Crystal record: Zr2W2N3 (Imm2)

Zr2W2N3 was modelled from Nb2W2N3 (Imm2; itself made from Nb4N3 by substitution) by replacing Nb by Zr.

Quantum ESPRESSO relaxed the cell in PBE, with GBRV 1.5 ultrasoft PBE pseudopotentials, cutoffs of 50 Ry for the orbitals and 400 Ry for the density, and Gaussian smearing of 0.1 eV. A copy was also relaxed with the machine-learned potential PET-OMAD-S.

Computing times, on virtual CPUs of a shared server
Method | k-points | One run
PBE (Quantum ESPRESSO) | 11×11×11 | 3.1 min on 8 CPUs
PET-OMAD-S | n/a | under 1 s on 1 CPU
One run is the wall time to compute the 7-atom cell from scratch, at fixed geometry with those k-points, plus any analysis of its bands, orbitals and charges, which differs between methods.

The density of states is a broadened average over interpolated bands, and can be 20% or more from the value at the Fermi level itself.

Method | Formation energy (eV/atom) | Volume per atom (Å³) | Bulk modulus (GPa) | Density of states at E_F (states/eV per atom)
PBE | −0.787 | 12.29 | n/a | 0.52
PET-OMAD-S | −0.969 | 11.96 | 272 | n/a

It has no band gap in PBE, and the states at the Fermi level are mainly W d and Zr d.

At 0 K, PET-OMAD-S finds no imaginary vibration in a supercell of 56 atoms.

The crystal is orthorhombic (Imm2). Its primitive cell in JSON:
{"lattice_angstrom": [[-2.1992, 2.2315, 4.3815], [2.1992, -2.2315, 4.3815], [2.1992, 2.2315, -4.3815]], "species": ["N", "N", "N", "Zr", "Zr", "W", "W"], "fractional": [[0.7639, 0.2639, 0.5], [0.254, 0.754, 0.5], [0.9874, 0.9874, 0.0], [0.5055, 0.0055, 0.5], [0.2491, 0.2491, 0.0], [0.7292, 0.7292, 0.0], [0.0109, 0.5109, 0.5]]}